Relaxed structures: TaPd9Ga2

The Ga and Ta atoms of TaPd9Ga2 were arranged in different patterns on the sites that they share. All patterns used one cell of 24 atoms with 6 of these sites, and the atoms and the lattice relaxed.

TaPd9Ga2 (P4/mmm), relaxed in r2SCAN:
{"group": "P4/mmm", "cell": {"a": 3.908, "c": 11.677}, "sites": [["Ga", "2g", 0, 0, 0.3417], ["Pd", "1c", 0.5, 0.5, 0], ["Pd", "2e", 0, 0.5, 0.5], ["Pd", "2h", 0.5, 0.5, 0.3324], ["Pd", "4i", 0, 0.5, 0.1644], ["Ta", "1a", 0, 0, 0]]}

TaPd9Ga2 (P4/mmm), relaxed in PBEsol:
{"group": "P4/mmm", "cell": {"a": 3.884, "c": 11.594}, "sites": [["Ga", "2g", 0, 0, 0.3408], ["Pd", "1c", 0.5, 0.5, 0], ["Pd", "2e", 0, 0.5, 0.5], ["Pd", "2h", 0.5, 0.5, 0.3328], ["Pd", "4i", 0, 0.5, 0.165], ["Ta", "1a", 0, 0, 0]]}

TaPd9Ga2 (I4/mmm), I4/mmm order with 67% unlike pairs, relaxed in PBEsol:
{"group": "I4/mmm", "cell": {"a": 5.486, "c": 23.242}, "sites": [["Ga", "2a", 0, 0, 0], ["Ga", "2b", 0, 0, 0.5], ["Ga", "4e", 0, 0, 0.1664], ["Pd", "4c", 0, 0.5, 0], ["Pd", "8f", 0.25, 0.25, 0.25], ["Pd", "8g", 0, 0.5, 0.167], ["Pd", "16m", 0.2489, 0.2489, 0.4161], ["Ta", "4e", 0, 0, 0.3364]]}

TaPd9Ga2 (I4/mmm), I4/mmm order with 56% unlike pairs, relaxed in r2SCAN:
{"group": "I4/mmm", "cell": {"a": 5.534, "c": 23.279}, "sites": [["Ga", "4e", 0, 0, 0.0867], ["Ga", "4e", 0, 0, 0.2536], ["Pd", "4d", 0, 0.5, 0.25], ["Pd", "8g", 0, 0.5, 0.0831], ["Pd", "8h", 0.2479, 0.2479, 0.5], ["Pd", "16m", 0.2491, 0.2491, 0.334], ["Ta", "4e", 0, 0, 0.4159]]}

TaPd9Ga2 (I4/mmm), I4/mmm order with 56% unlike pairs, relaxed in PBEsol:
{"group": "I4/mmm", "cell": {"a": 5.496, "c": 23.151}, "sites": [["Ga", "4e", 0, 0, 0.0864], ["Ga", "4e", 0, 0, 0.2526], ["Pd", "4d", 0, 0.5, 0.25], ["Pd", "8g", 0, 0.5, 0.0833], ["Pd", "8h", 0.2482, 0.2482, 0.5], ["Pd", "16m", 0.2491, 0.2491, 0.3338], ["Ta", "4e", 0, 0, 0.416]]}
